CuGaCd (Pmmm)

CuGaCd was derived from CuGaAl (Pmmm; itself made from Al2Cu by substitution) by replacing Al by Cd.

We optimised the atoms and lattice with plane-wave PBEsol in GPAW, keeping the symmetry. For comparison we relaxed it with the machine-learned potential PET-OMAD-S.

Computing times, on virtual CPUs of a shared server
Method | k-points | One run
PBEsol (GPAW) | 13×9×9 | 70 s on 2 CPUs
SCAN (VASP) | 13×9×9 | not given
PET-OMAD-S | n/a | under 1 s on 1 CPU
One run is the wall time to compute the 3-atom cell from scratch, at fixed geometry with those k-points, plus any analysis of its bands, orbitals and charges, which differs between methods.

A machine-learned potential finds that this structure, once disturbed, distorts and gains at least 10 meV per atom. The density of states is a broadened average over interpolated bands, and can be 20% or more from the value at the Fermi level itself. The Fermi velocity is from interpolated bands, which at times puts it 10 to 20% too low.

The crystal is orthorhombic (Pmmm). Its primitive cell in JSON:
{"lattice_angstrom": [[2.7875, 0.0, 0.0], [0.0, 4.1511, 0.0], [0.0, 0.0, 4.5937]], "species": ["Cd", "Cu", "Ga"], "fractional": [[0.5, 0.0, 0.5], [0.0, 0.0, 0.0], [0.5, 0.5, 0.0]]}

Property | PBEsol | PET-OMAD-S
Formation energy (eV/atom) | 0.009 | 0.010
Volume per atom (Å³) | 17.72 | 17.56
Bulk modulus (GPa) | n/a | 78
Density of states at E_F (states/eV per atom) | 0.31 | n/a
Highest phonon at Γ (cm⁻¹) | n/a | 240
Mean Fermi velocity (10⁵ m/s) | 10.5 | n/a

It has no band gap in PBEsol.

At 0 K, local-orbital LDA in the program CP2K finds no imaginary vibration at the zone centre, though PET-OMAD-S finds it unstable, with imaginary vibration in a supercell of 48 atoms (down to 42i cm⁻¹).